Relaxed structures from a DFT study of interstitial Ru in AlN (P63mc)

They can include metastable forms and reference structures, such as a clean host or a free molecule. Learned potentials proposed many of the starting structures, and made any amorphous part.

A periodic cell (Al32N32Ru, charge +2), relaxed in r2SCAN:
65
Lattice="7.7677 2.6908 -4.9791 -1.5535 8.0724 -4.9791 7.7677 2.6908 4.9791" pbc="T T T"
Ru 6.217 10.762 -9.209
N 7.797 9.849 -8.056
N 4.626 9.859 -8.059
Al 3.084 8.95 -7.444
Al 6.209 8.911 -7.399
N 4.708 6.271 -5.556
N 7.768 6.427 -5.62
N 9.309 8.977 -5.561
N 10.747 11.586 -5.619
N 3.108 8.963 -5.549
N 6.195 9.001 -5.534
Al 7.762 4.737 -5.089
Al 12.207 12.437 -5.089
Al 3.169 7.162 -4.978
Al 9.342 7.208 -4.973
Al 10.859 9.832 -4.973
Al 7.763 9.869 -4.953
Al 4.648 4.493 -4.941
Al 6.203 7.222 -4.949
Al 4.645 9.881 -4.944
N 1.566 4.489 -3.092
N 4.645 4.494 -3.056
N 7.758 4.519 -3.081
N 10.872 4.491 -3.077
N 3.109 7.163 -3.092
N 6.216 7.188 -3.05
N 9.33 7.158 -3.084
N 12.432 7.174 -3.051
N 10.895 9.869 -3.085
N 13.975 9.866 -3.076
N 4.648 9.863 -3.033
N 7.782 9.858 -3.041
Al 3.101 3.587 -2.473
Al 1.584 6.261 -2.475
Al 4.658 6.284 -2.474
Al 7.773 6.309 -2.465
Al 10.886 6.274 -2.476
Al 3.075 8.943 -2.53
Al 9.365 8.945 -2.533
Al 6.216 8.979 -2.491
Al 12.438 8.962 -2.475
Al 6.15 3.625 -2.415
Al 9.369 3.622 -2.42
N 1.542 0.889 -0.554
N 3.101 3.591 -0.579
N 9.286 3.589 -0.556
N 10.905 6.242 -0.577
N 4.656 6.283 -0.579
N 7.774 6.282 -0.57
N 9.457 8.891 -0.648
N 6.216 8.983 -0.554
N 6.2 3.596 -0.549
N 13.995 6.271 -0.549
Al 7.992 9.736 -0.108
Al 3.119 1.81 0.024
Al 4.646 4.493 0.028
Al 7.748 4.492 0.034
Al 10.829 4.471 0.031
Al 9.364 7.13 0.002
Al 6.207 7.157 0.025
N 7.765 4.498 1.944
N 10.866 4.478 1.929
Al 7.775 6.32 2.449
Al 6.213 3.59 2.491
Al 9.314 3.582 2.489

A periodic cell (Al32N32Ru, charge +4, atomic moments summing to 1.7 μB), relaxed in r2SCAN:
65
Lattice="7.7677 2.6908 -4.9791 -1.5535 8.0724 -4.9791 7.7677 2.6908 4.9791" pbc="T T T"
Ru 6.433 10.638 -9.13
N 4.716 9.884 -8.085
N 7.691 9.911 -7.887
Al 6.151 8.847 -7.279
N 4.695 6.264 -5.553
N 7.755 6.417 -5.606
N 3.106 8.964 -5.563
N 10.749 11.602 -5.605
N 9.294 8.986 -5.532
N 6.187 8.994 -5.435
Al 7.758 4.719 -5.11
Al 12.22 12.449 -5.108
Al 3.134 7.157 -4.977
Al 9.341 7.193 -4.986
Al 10.87 9.841 -4.986
Al 4.654 4.489 -4.938
Al 6.188 7.183 -4.928
Al 4.613 9.895 -4.926
Al 7.769 9.866 -4.904
N 7.781 4.428 -3.105
N 1.555 4.508 -3.086
N 4.654 4.489 -3.06
N 10.864 4.483 -3.068
N 9.338 7.119 -3.103
N 3.088 7.163 -3.086
N 10.932 9.881 -3.103
N 13.978 9.877 -3.068
N 6.211 7.148 -3.046
N 12.439 7.17 -3.044
N 4.615 9.87 -3.026
N 7.79 9.854 -2.885
Al 6.128 8.929 -2.571
Al 9.479 8.879 -2.585
Al 0.004 3.647 -2.516
Al 3.105 3.612 -2.468
Al 1.578 6.265 -2.464
Al 4.639 6.268 -2.468
Al 7.78 6.303 -2.47
Al 10.903 6.27 -2.469
Al 3.058 8.937 -2.516
Al 12.45 8.95 -2.469
Al 10.86 11.637 -2.469
Al 6.142 3.63 -2.399
Al 9.396 3.704 -2.299
Al 7.903 9.789 -0.869
N 9.435 8.904 -0.683
N 1.514 0.903 -0.577
N 3.099 3.586 -0.58
N 4.659 6.287 -0.58
N 7.772 6.283 -0.584
N 10.905 6.257 -0.574
N 6.189 9.001 -0.578
N 6.198 3.598 -0.543
N 9.286 3.6 -0.455
N 14.067 6.23 -0.512
Al 3.124 1.811 0.029
Al 4.64 4.497 0.033
Al 6.208 7.152 0.029
Al 9.351 7.162 0.002
Al 7.719 4.513 0.054
Al 10.856 4.505 0.051
N 10.898 4.502 1.934
N 7.742 4.523 1.954
Al 9.314 3.683 2.408
Al 6.211 3.589 2.502

A periodic cell (Al32N32Ru), relaxed in r2SCAN:
65
Lattice="7.7677 2.6908 -4.9791 -1.5535 8.0724 -4.9791 7.7677 2.6908 4.9791" pbc="T T T"
Ru 6.607 10.547 -8.339
N 4.526 9.9 -8.024
Al 3.051 8.959 -7.423
Al 5.989 8.765 -7.228
N 7.759 6.268 -5.558
N 10.88 11.678 -5.558
N 4.658 6.285 -5.548
N 3.086 8.967 -5.527
N 9.322 8.971 -5.543
N 6.167 8.92 -5.41
Al 7.741 4.444 -4.994
Al 4.639 4.5 -4.953
Al 3.104 7.169 -4.959
Al 9.306 7.154 -4.973
Al 7.751 9.881 -4.991
Al 10.888 9.894 -4.975
Al 12.451 12.605 -4.996
Al 6.213 7.112 -4.905
Al 4.613 9.883 -4.92
N 0.398 6.875 -3.428
N 1.584 4.413 -3.052
N 3.163 7.187 -3.056
N 9.312 7.161 -3.091
N 12.4 7.195 -3.072
N 4.63 9.896 -3.056
N 7.769 9.868 -3.076
N 10.89 9.887 -3.093
N 4.628 4.506 -3.049
N 7.671 4.599 -3.045
N 10.9 4.553 -3.041
N 6.205 7.176 -3.047
N 13.941 9.811 -3.043
Al 9.351 8.959 -2.571
Al -0.003 3.584 -2.465
Al 4.681 6.29 -2.451
Al 10.883 6.331 -2.462
Al 12.392 8.942 -2.463
Al 3.104 8.978 -2.466
Al 6.183 8.977 -2.542
Al 3.117 3.56 -2.447
Al 6.137 3.639 -2.391
Al 1.699 6.185 -2.447
Al 7.745 6.345 -2.444
Al 9.375 3.915 -2.239
N 1.574 0.923 -0.668
N 6.196 8.943 -0.674
N 9.43 8.912 -0.725
N 3.105 3.588 -0.562
N 4.659 6.284 -0.565
N 10.871 6.284 -0.569
N 13.914 6.32 -0.622
N 6.19 3.606 -0.524
N 7.761 6.305 -0.548
N 9.341 3.663 -0.424
Al 7.862 9.806 -0.28
Al 3.076 1.791 0.028
Al 4.628 4.506 0.034
Al 6.201 7.209 0.025
Al 9.328 7.189 0.026
Al 7.731 4.525 0.065
Al 10.932 4.524 0.077
N 7.729 4.496 1.929
N 10.878 4.49 1.935
Al 9.305 3.612 2.441
Al 6.176 3.611 2.494

A periodic cell (Al32N32Ru, atomic moments summing to 1.8 μB), relaxed in r2SCAN:
65
Lattice="7.7677 2.6908 -4.9791 -1.5535 8.0724 -4.9791 7.7677 2.6908 4.9791" pbc="T T T"
Ru 6.228 10.76 -8.776
N 4.477 9.78 -8.014
N 7.96 9.754 -8.017
Al 3.032 8.921 -7.402
Al 6.216 8.92 -7.375
N 7.774 6.363 -5.6
N 10.808 11.615 -5.599
N 4.684 6.28 -5.543
N 3.09 8.949 -5.506
N 6.208 8.978 -5.511
N 9.344 8.958 -5.518
Al 7.76 4.625 -5.045
Al 4.644 9.869 -4.954
Al 7.78 9.861 -4.958
Al 12.307 12.497 -5.043
Al 4.654 4.489 -4.945
Al 3.139 7.157 -4.942
Al 6.216 7.189 -4.941
Al 9.337 7.179 -4.948
Al 10.881 9.853 -4.947
N 1.595 4.454 -3.058
N 10.878 4.496 -3.051
N 3.156 7.158 -3.058
N 6.215 7.208 -3.058
N 9.336 7.187 -3.06
N 12.411 7.188 -3.057
N 10.874 9.85 -3.059
N 4.645 9.877 -3.054
N 7.774 9.865 -3.053
N 13.975 9.859 -3.052
N 4.65 4.492 -3.045
N 7.746 4.692 -3.037
Al 0.012 3.612 -2.507
Al 3.123 3.56 -2.459
Al 4.694 6.281 -2.459
Al 10.876 6.282 -2.462
Al 3.094 8.949 -2.506
Al 6.205 8.986 -2.49
Al 9.341 8.96 -2.502
Al 12.428 8.97 -2.46
Al 6.169 3.619 -2.396
Al 9.366 3.612 -2.396
Al 1.651 6.223 -2.43
Al 7.773 6.372 -2.424
N 1.582 0.915 -0.604
N 3.113 3.583 -0.562
N 4.668 6.278 -0.562
N 10.886 6.26 -0.565
N 13.945 6.302 -0.603
N 6.214 8.939 -0.604
N 9.403 8.924 -0.617
N 6.2 3.598 -0.528
N 9.313 3.592 -0.532
N 7.779 6.306 -0.527
Al 7.897 9.793 -0.066
Al 3.102 1.797 0.038
Al 4.644 4.495 0.039
Al 7.759 4.501 0.024
Al 10.867 4.479 0.038
Al 6.21 7.181 0.038
Al 9.355 7.16 0.036
N 7.753 4.496 1.924
N 10.851 4.47 1.922
Al 6.194 3.602 2.49
Al 9.304 3.591 2.49

A periodic cell (Al32N32Ru, charge -2), relaxed in r2SCAN:
65
Lattice="7.7677 2.6908 -4.9791 -1.5535 8.0724 -4.9791 7.7677 2.6908 4.9791" pbc="T T T"
Ru 5.957 10.354 -8.208
N 7.977 9.742 -7.954
Al 3.066 9.039 -7.485
Al 6.52 8.553 -7.247
N 3.139 8.983 -5.583
N 10.853 11.648 -5.634
N 7.82 6.229 -5.545
N 4.67 6.275 -5.548
N 9.405 8.942 -5.52
N 6.315 8.856 -5.412
Al 4.721 9.872 -5.064
Al 12.379 12.628 -5.057
Al 3.124 7.191 -4.974
Al 7.842 9.861 -4.974
Al 7.771 4.381 -4.926
Al 4.676 4.462 -4.921
Al 6.251 7.064 -4.891
Al 9.348 7.149 -4.947
Al -0.066 7.187 -4.921
Al 10.91 9.906 -4.944
N 5.453 2.311 -3.343
N 10.845 4.499 -3.089
N 3.138 7.231 -3.088
N 12.369 7.176 -3.074
N 4.654 9.882 -3.137
N 7.81 9.852 -3.089
N 1.596 4.441 -3.045
N 4.561 4.705 -3.033
N 7.727 4.666 -3.046
N 6.229 7.19 -3.04
N 9.345 7.215 -3.049
N 14.08 9.602 -3.041
N 10.912 9.905 -3.049
Al 6.224 8.988 -2.563
Al 3.169 3.555 -2.494
Al 9.303 3.587 -2.45
Al 10.859 6.274 -2.456
Al 12.438 8.941 -2.453
Al 3.091 9 -2.528
Al 9.35 8.999 -2.457
Al 6.069 3.809 -2.397
Al 1.696 6.227 -2.439
Al 4.662 6.409 -2.426
Al 7.786 6.367 -2.429
N 13.955 6.365 -0.722
N 6.217 8.927 -0.713
N 1.603 0.896 -0.607
N 3.136 3.586 -0.586
N 9.35 3.591 -0.565
N 10.878 6.28 -0.56
N 9.328 8.987 -0.564
N 6.191 3.657 -0.514
N 4.679 6.319 -0.537
N 7.797 6.309 -0.545
Al 3.122 1.795 -0.011
Al 4.634 4.525 0.04
Al 7.796 4.499 -0.002
Al 9.342 7.197 0.043
Al 10.909 4.491 0.052
Al 6.232 7.22 0.053
N 7.792 4.407 1.872
N 10.745 4.461 1.922
Al 6.193 3.609 2.414
Al 9.298 3.534 2.505
Al 7.877 6.131 2.526

A periodic cell (Al32N32Ru, charge -4), relaxed in r2SCAN:
65
Lattice="7.7677 2.6908 -4.9791 -1.5535 8.0724 -4.9791 7.7677 2.6908 4.9791" pbc="T T T"
Ru 6.249 10.693 -8.498
Al 3.04 8.948 -7.318
Al 6.227 8.799 -7.212
N 4.613 9.796 -7.184
N 7.86 9.797 -7.181
N 7.791 6.16 -5.589
N 4.602 6.258 -5.554
N 10.971 11.702 -5.614
N 2.929 8.881 -5.44
N 9.529 8.853 -5.44
Al 7.762 4.214 -5.294
N 6.228 8.805 -5.291
Al 12.644 12.69 -5.326
Al 4.57 9.835 -5.209
Al 7.868 9.815 -5.21
Al 6.229 6.998 -4.974
Al 3.039 7.139 -4.932
Al 9.309 7.089 -4.934
Al 10.946 9.929 -4.938
N 7.842 9.838 -3.279
N 4.607 9.862 -3.279
N 4.626 4.506 -3.054
N 6.223 7.023 -3.147
N 12.279 7.255 -3.147
N 1.574 4.483 -3.042
N 10.897 4.531 -3.031
N 3.113 7.155 -3.044
N 9.285 7.162 -3.047
Al 6.216 8.931 -2.971
N 13.962 9.797 -2.999
N 10.877 9.906 -3.048
Al 3.149 8.993 -2.557
Al 3.111 3.564 -2.465
Al 4.683 6.294 -2.457
Al 10.851 6.309 -2.466
Al 9.301 8.986 -2.541
Al 12.391 8.962 -2.462
Al 6.124 3.64 -2.31
Al 9.445 3.645 -2.271
Al 1.643 6.223 -2.338
Al 7.743 6.359 -2.338
N 7.792 4.569 -2.245
N 1.629 0.967 -1.093
N 6.202 8.892 -1.128
N 13.838 6.373 -1.042
N 3.08 3.537 -0.581
N 4.7 6.349 -0.572
N 10.861 6.336 -0.578
N 9.27 9.002 -0.617
N 7.749 6.484 -0.463
N 6.089 3.669 -0.387
N 9.464 3.661 -0.35
Al 7.575 9.981 -0.368
Al 7.757 4.585 -0.236
Al 2.944 1.711 0.007
Al 4.553 4.56 0.001
Al 11.023 4.555 -0.004
Al 12.478 7.144 -0.03
Al 9.315 7.254 0.046
Al 6.213 7.408 0.03
N 7.76 4.527 1.697
N 11.015 4.548 1.83
Al 9.36 3.61 2.045
Al 6.157 3.627 2.09
Al 7.776 6.212 2.442

A periodic cell (Al32N32Ru, charge -3, atomic moments summing to 0.5 μB), relaxed in r2SCAN:
65
Lattice="7.7677 2.6908 -4.9791 -1.5535 8.0724 -4.9791 7.7677 2.6908 4.9791" pbc="T T T"
Ru 5.857 10.308 -8.259
N 7.905 9.749 -7.946
Al 3.254 9.084 -7.497
Al 6.335 8.543 -7.159
N 10.852 11.629 -5.678
N 3.118 8.982 -5.559
N 4.671 6.239 -5.517
N 7.835 6.198 -5.524
N 9.415 8.938 -5.523
N 6.377 8.814 -5.32
Al 4.748 9.848 -5.155
Al 12.387 12.628 -5.165
Al 3.126 7.188 -4.972
Al 7.867 9.858 -4.961
Al 7.78 4.33 -4.907
Al 4.708 4.371 -4.86
Al 6.265 7.017 -4.867
Al 9.346 7.148 -4.936
Al -0.085 7.194 -4.921
Al 10.913 9.91 -4.939
N 5.353 2.447 -3.531
N 4.656 9.88 -3.173
N 10.824 4.505 -3.091
N 3.109 7.228 -3.087
N 12.363 7.178 -3.084
N 7.828 9.864 -3.082
N 10.919 9.91 -3.052
N 1.595 4.445 -3.034
N 4.545 4.738 -2.981
N 7.743 4.674 -3.01
N 6.226 7.173 -3.025
N 9.344 7.228 -3.036
N 14.078 9.602 -3.02
Al 3.081 9.006 -2.567
Al 6.233 8.988 -2.611
Al 3.17 3.55 -2.485
Al 9.276 3.567 -2.456
Al 0.106 3.449 -2.435
Al 6.068 3.819 -2.392
Al 1.644 6.237 -2.443
Al 10.858 6.275 -2.448
Al 4.645 6.434 -2.404
Al 7.788 6.38 -2.403
Al 12.433 8.937 -2.428
Al 9.362 9.02 -2.444
N 13.977 6.383 -0.786
N 6.239 8.915 -0.76
N 1.617 0.898 -0.613
N 3.132 3.589 -0.577
N 9.362 3.583 -0.564
N 10.876 6.274 -0.554
N 9.328 8.985 -0.553
N 6.192 3.674 -0.504
N 4.685 6.335 -0.521
N 7.8 6.319 -0.525
Al 3.121 1.794 -0.015
Al 4.631 4.534 0.034
Al 7.811 4.502 -0.006
Al 10.947 4.489 0.076
Al 6.234 7.238 0.074
Al 9.349 7.198 0.056
N 7.813 4.418 1.861
N 10.783 4.45 1.942
Al 6.203 3.614 2.367
Al 9.325 3.546 2.507

A periodic cell (Al32N32Ru, charge -1, atomic moments summing to 0.9 μB), relaxed in r2SCAN:
65
Lattice="7.7677 2.6908 -4.9791 -1.5535 8.0724 -4.9791 7.7677 2.6908 4.9791" pbc="T T T"
Ru 6.002 10.383 -8.346
N 8.024 9.811 -7.993
Al 6.589 8.664 -7.196
N 10.808 11.626 -5.658
N 3.135 8.981 -5.572
N 7.805 6.239 -5.542
N 4.676 6.287 -5.549
N 9.379 8.944 -5.519
N 6.301 8.882 -5.392
Al 12.292 12.625 -5.128
Al 0.005 7.201 -4.971
Al 3.131 7.185 -4.975
Al 4.706 9.866 -5.014
Al 7.785 4.408 -4.948
Al 4.666 4.486 -4.941
Al 6.246 7.083 -4.884
Al 9.341 7.15 -4.946
Al 7.836 9.87 -4.927
Al 10.898 9.893 -4.949
N 5.523 2.169 -3.354
N 10.867 4.512 -3.094
N 3.164 7.206 -3.091
N 9.338 7.192 -3.051
N 12.386 7.198 -3.073
N 4.659 9.876 -3.096
N 10.895 9.894 -3.054
N 1.577 4.461 -3.047
N 4.582 4.64 -3.044
N 7.759 4.583 -3.023
N 6.242 7.174 -3.023
N 14.058 9.729 -3.029
N 7.798 9.855 -3.049
Al 3.133 3.568 -2.489
Al 10.874 6.285 -2.462
Al 3.089 8.979 -2.543
Al 6.223 8.975 -2.512
Al 9.348 8.977 -2.464
Al 12.441 8.97 -2.455
Al 10.781 11.698 -2.492
Al 9.363 3.59 -2.433
Al 6.058 3.716 -2.398
Al 1.706 6.24 -2.441
Al 7.792 6.318 -2.429
Al 4.677 6.362 -2.431
N 13.953 6.365 -0.705
N 1.61 0.916 -0.623
N 3.128 3.595 -0.587
N 9.339 3.584 -0.554
N 10.879 6.283 -0.565
N 6.194 8.95 -0.632
N 9.344 8.975 -0.577
N 6.184 3.625 -0.521
N 4.678 6.311 -0.539
N 7.79 6.298 -0.542
Al 3.124 1.809 -0.011
Al 4.634 4.52 0.038
Al 7.78 4.49 -0.005
Al 10.891 4.495 0.044
Al 6.232 7.206 0.049
Al 9.338 7.19 0.038
N 7.769 4.439 1.874
N 10.746 4.478 1.914
Al 6.19 3.617 2.425
Al 9.286 3.561 2.497
Al 7.842 6.173 2.52

A periodic cell (Al32N32Ru, charge +1, atomic moments summing to 0.9 μB), relaxed in r2SCAN:
65
Lattice="7.7677 2.6908 -4.9791 -1.5535 8.0724 -4.9791 7.7677 2.6908 4.9791" pbc="T T T"
Ru 6.233 10.754 -9.093
N 7.931 9.772 -8
N 4.583 9.85 -8.042
Al 3.08 8.948 -7.439
Al 6.246 8.933 -7.414
N 4.693 6.293 -5.562
N 7.764 6.396 -5.615
N 10.772 11.605 -5.615
N 3.098 8.963 -5.541
N 6.205 8.999 -5.543
N 9.343 8.957 -5.525
Al 7.691 4.679 -5.1
Al 12.222 12.527 -5.101
Al 4.618 4.51 -4.966
Al 3.159 7.169 -4.972
Al 6.207 7.221 -4.956
Al 9.339 7.182 -4.963
Al 10.879 9.849 -4.963
Al 4.647 9.877 -4.96
Al 7.778 9.861 -4.966
N 1.586 4.462 -3.085
N 4.644 4.495 -3.067
N 10.872 4.487 -3.075
N 7.743 4.561 -3.063
N 3.144 7.16 -3.085
N 6.224 7.202 -3.057
N 9.326 7.161 -3.079
N 12.399 7.193 -3.088
N 4.648 9.869 -3.052
N 7.78 9.86 -3.053
N 10.89 9.871 -3.079
N 13.978 9.868 -3.075
Al 3.112 3.565 -2.48
Al 4.683 6.286 -2.48
Al 7.773 6.313 -2.46
Al 10.875 6.272 -2.481
Al 3.082 8.944 -2.527
Al 9.357 8.949 -2.532
Al 6.216 8.991 -2.477
Al 12.435 8.973 -2.481
Al 6.159 3.62 -2.426
Al 9.369 3.58 -2.436
Al 1.652 6.222 -2.436
N 13.89 6.332 -0.653
N 3.102 3.581 -0.588
N 6.196 3.599 -0.553
N 9.291 3.582 -0.564
N 10.879 6.244 -0.583
N 4.664 6.286 -0.588
N 7.769 6.29 -0.562
N 9.447 8.897 -0.645
N 1.539 0.888 -0.546
N 6.214 8.986 -0.547
Al 3.105 1.804 0.025
Al 4.637 4.498 0.01
Al 7.753 4.492 0.019
Al 10.832 4.468 0.023
Al 9.353 7.135 0.008
Al 6.205 7.173 0.025
Al 7.99 9.738 -0.045
N 7.76 4.495 1.927
N 10.858 4.463 1.923
Al 6.179 3.608 2.451
Al 9.303 3.575 2.502
Al 7.778 6.314 2.452

A periodic cell (Al32N32Ru, charge +3, atomic moments summing to 0.9 μB), relaxed in r2SCAN:
65
Lattice="7.7677 2.6908 -4.9791 -1.5535 8.0724 -4.9791 7.7677 2.6908 4.9791" pbc="T T T"
Ru 6.366 10.676 -9.171
N 4.697 9.874 -8.06
N 7.703 9.904 -7.861
Al 3.104 8.952 -7.446
Al 6.198 8.875 -7.31
N 4.691 6.266 -5.552
N 7.758 6.406 -5.605
N 3.107 8.962 -5.558
N 10.76 11.605 -5.605
N 9.299 8.982 -5.526
N 6.19 8.986 -5.443
Al 7.767 4.708 -5.089
Al 12.235 12.447 -5.088
Al 3.132 7.159 -4.971
Al 9.34 7.192 -4.985
Al 10.87 9.842 -4.985
Al 4.654 4.489 -4.941
Al 6.191 7.185 -4.934
Al 4.622 9.888 -4.936
Al 7.766 9.868 -4.915
N 1.558 4.508 -3.081
N 4.655 4.489 -3.06
N 7.779 4.45 -3.081
N 10.865 4.486 -3.068
N 9.335 7.125 -3.1
N 3.089 7.162 -3.081
N 10.926 9.88 -3.1
N 13.976 9.875 -3.067
N 6.211 7.146 -3.049
N 12.434 7.173 -3.043
N 4.618 9.871 -3.037
N 7.787 9.856 -2.883
Al 6.131 8.927 -2.559
Al 9.463 8.888 -2.579
Al 0.003 3.643 -2.517
Al 3.106 3.612 -2.468
Al 1.548 6.282 -2.47
Al 4.639 6.268 -2.468
Al 7.781 6.291 -2.467
Al 10.897 6.266 -2.469
Al 3.061 8.941 -2.517
Al 12.451 8.958 -2.469
Al 6.15 3.625 -2.403
Al 9.395 3.65 -2.332
Al 7.894 9.794 -0.819
N 9.433 8.905 -0.677
N 1.535 0.92 -0.596
N 3.103 3.586 -0.577
N 4.66 6.283 -0.577
N 7.775 6.283 -0.579
N 10.901 6.26 -0.573
N 6.185 8.975 -0.597
N 6.198 3.597 -0.544
N 9.295 3.601 -0.464
N 14.046 6.242 -0.525
Al 3.122 1.805 0.028
Al 4.642 4.496 0.034
Al 7.73 4.508 0.043
Al 10.855 4.501 0.045
Al 6.213 7.157 0.028
Al 9.348 7.162 0.008
N 7.743 4.52 1.942
N 10.9 4.503 1.931
Al 9.317 3.682 2.42
Al 6.211 3.59 2.499

A periodic cell (Al32N32Ru, charge +2), relaxed in r2SCAN:
65
Lattice="7.7677 2.6908 -4.9791 -1.5535 8.0724 -4.9791 7.7677 2.6908 4.9791" pbc="T T T"
N 4.695 9.843 -8.058
N 7.807 9.82 -8.021
Al 3.145 8.991 -7.466
Al 6.239 8.952 -7.444
N 3.107 8.952 -5.577
N 10.893 11.659 -5.586
N 7.793 6.25 -5.527
N 4.691 6.272 -5.538
N 6.221 8.961 -5.532
N 9.355 8.957 -5.526
Al 7.781 4.427 -5.024
Al 4.689 4.471 -4.964
Al 3.149 7.179 -4.96
Al 6.245 7.166 -4.978
Al 9.342 7.16 -4.977
Al 7.787 9.838 -4.978
Al 4.638 9.876 -5.029
Al 10.929 9.878 -5.024
Al 12.423 12.557 -4.972
Al 0.028 7.218 -4.905
N 7.789 4.312 -3.135
N 4.687 4.469 -3.07
N 10.847 4.48 -3.068
N 3.13 7.165 -3.067
N 12.416 7.197 -3.068
N 4.537 9.934 -3.144
N 11.032 9.929 -3.135
N 1.59 4.46 -3.037
N 6.252 7.173 -3.04
N 9.322 7.172 -3.036
N 7.786 9.83 -3.041
N 14.039 9.85 -3.042
Al 7.793 6 -2.604
Al 6 9.089 -2.604
Al 9.572 9.081 -2.607
Al 6.212 3.538 -2.487
Al 9.355 3.526 -2.458
Al 0.042 3.562 -2.458
Al 3.145 3.562 -2.462
Al 1.593 6.25 -2.458
Al 4.673 6.25 -2.468
Al 10.904 6.258 -2.453
Al 3.063 8.965 -2.493
Al 12.496 8.966 -2.458
Ru 7.786 8.059 -1.734
N 1.582 0.88 -0.589
N 3.122 3.575 -0.563
N 6.226 3.592 -0.598
N 9.339 3.559 -0.56
N 7.799 6.234 -0.596
N 4.686 6.257 -0.59
N 10.911 6.254 -0.568
N 13.989 6.258 -0.607
N 6.212 8.967 -0.592
N 9.372 8.959 -0.596
Al 3.117 1.786 0.012
Al 7.783 4.441 0.019
Al 4.669 4.474 0.012
Al 10.898 4.462 0.015
Al 6.188 7.125 0.073
Al 9.407 7.123 0.077
N 7.785 4.465 1.912
N 10.898 4.464 1.909
Al 6.193 3.622 2.487
Al 9.349 3.586 2.511

A periodic cell (Al32N32Ru, charge +1, atomic moments summing to 0.9 μB), relaxed in r2SCAN:
65
Lattice="7.7677 2.6908 -4.9791 -1.5535 8.0724 -4.9791 7.7677 2.6908 4.9791" pbc="T T T"
N 7.694 9.867 -8.1
N 4.639 9.843 -8.029
Al 6.196 8.94 -7.429
Al 3.103 8.965 -7.415
Ru 9.294 10.388 -6.611
N 7.754 6.254 -5.551
N 4.686 6.225 -5.528
N 6.187 8.934 -5.53
N 3.093 8.977 -5.534
N 10.863 11.585 -5.543
Al 3.155 7.179 -5.073
Al 7.713 4.47 -4.98
Al 4.652 9.857 -4.972
Al 4.65 4.443 -4.939
Al 6.21 7.146 -4.939
Al 9.3 7.08 -4.876
N 9.302 8.89 -4.896
Al 12.401 12.518 -4.939
Al 7.673 9.794 -4.798
Al 10.936 9.785 -4.799
Al 1.533 6.132 -3.312
N 1.537 4.336 -3.172
N 7.674 4.484 -3.094
N 10.859 4.506 -3.113
N 3.137 7.169 -3.12
N 12.423 7.156 -3.059
N 4.683 9.879 -3.082
N 4.622 4.455 -3.049
N 6.178 7.162 -3.045
N 13.988 9.845 -3.045
N 9.294 7.057 -2.934
N 7.685 9.87 -2.909
N 10.934 9.862 -2.91
Al 9.306 8.925 -2.765
Al 9.217 3.663 -2.576
Al 3.16 9.033 -2.573
Al -0.006 3.562 -2.469
Al 3.081 3.558 -2.47
Al 6.168 3.559 -2.469
Al 7.696 6.241 -2.455
Al 10.893 6.249 -2.457
Al 4.634 6.243 -2.448
Al 6.163 8.93 -2.423
Al 12.469 8.928 -2.428
N 1.522 0.913 -0.557
N 9.291 3.534 -0.564
N 3.079 3.574 -0.582
N 6.186 3.557 -0.578
N 7.708 6.2 -0.582
N 10.904 6.203 -0.579
N 13.954 6.228 -0.574
N 4.651 6.239 -0.55
N 6.161 8.917 -0.545
N 9.303 8.913 -0.368
Al 9.302 7.017 -0.123
Al 7.686 9.879 -0.092
Al 3.087 1.792 -0.009
Al 7.722 4.433 0.033
Al 4.637 4.45 0.022
Al 6.198 7.128 0.045
Al 10.865 4.453 0.061
N 10.863 4.44 1.939
N 7.745 4.464 1.925
Al 6.207 3.576 2.513
Al 9.288 3.595 2.538

A periodic cell (Al32N32Ru, atomic moments summing to 1.8 μB), relaxed in r2SCAN:
65
Lattice="7.7677 2.6908 -4.9791 -1.5535 8.0724 -4.9791 7.7677 2.6908 4.9791" pbc="T T T"
N 4.703 9.909 -8.049
N 7.742 9.876 -8.016
Al 6.198 8.975 -7.428
Al 3.091 7.308 -5.842
N 4.736 6.249 -5.698
N 3.085 9.122 -5.706
N 7.742 6.264 -5.523
N 6.169 8.961 -5.535
N 9.212 8.941 -5.383
N 10.859 11.771 -5.395
Al 10.854 9.886 -5.27
Al 4.625 9.859 -4.959
Al 7.766 4.482 -4.947
Al 9.285 7.142 -4.936
Al -0.002 7.179 -4.949
Al 6.179 7.167 -4.948
Al 7.683 9.889 -4.925
Al 12.459 12.586 -4.937
Ru 3.105 5.975 -4.059
N 7.774 4.488 -3.056
N 10.874 4.478 -3.071
N 9.304 7.135 -3.063
N 12.417 7.125 -3.067
N 4.625 9.857 -3.056
N 7.686 9.905 -3.057
N 14.007 9.894 -3.058
N 1.488 4.492 -3.009
N 4.702 4.464 -3.011
N 6.215 7.182 -3.037
N 10.851 9.903 -2.88
Al 9.222 8.941 -2.617
Al 12.478 8.932 -2.619
Al 10.854 11.804 -2.648
Al 9.319 3.592 -2.471
Al 7.758 6.266 -2.468
Al 10.859 6.267 -2.481
Al 6.176 8.971 -2.452
Al -0.03 3.581 -2.432
Al 3.08 3.622 -2.449
Al 6.249 3.593 -2.435
Al 3.086 9.041 -2.364
Al 1.449 6.303 -2.3
Al 4.734 6.297 -2.302
N 3.089 7.241 -2.284
N 9.208 8.955 -0.716
N 1.549 0.902 -0.558
N 3.083 3.609 -0.557
N 9.299 3.589 -0.575
N 7.748 6.258 -0.577
N 10.854 6.263 -0.605
N 14.01 6.271 -0.587
N 6.2 8.969 -0.562
N 6.225 3.577 -0.547
N 4.725 6.242 -0.407
Al 3.1 1.802 0.008
Al 4.663 4.441 0.036
Al 7.752 4.485 0.033
Al 10.814 4.517 0.036
Al 12.464 7.129 -0.022
Al 9.268 7.153 -0.02
Al 6.248 7.195 0.054
N 7.74 4.494 1.925
N 10.793 4.543 1.907
Al 6.21 3.576 2.503
Al 9.287 3.608 2.528
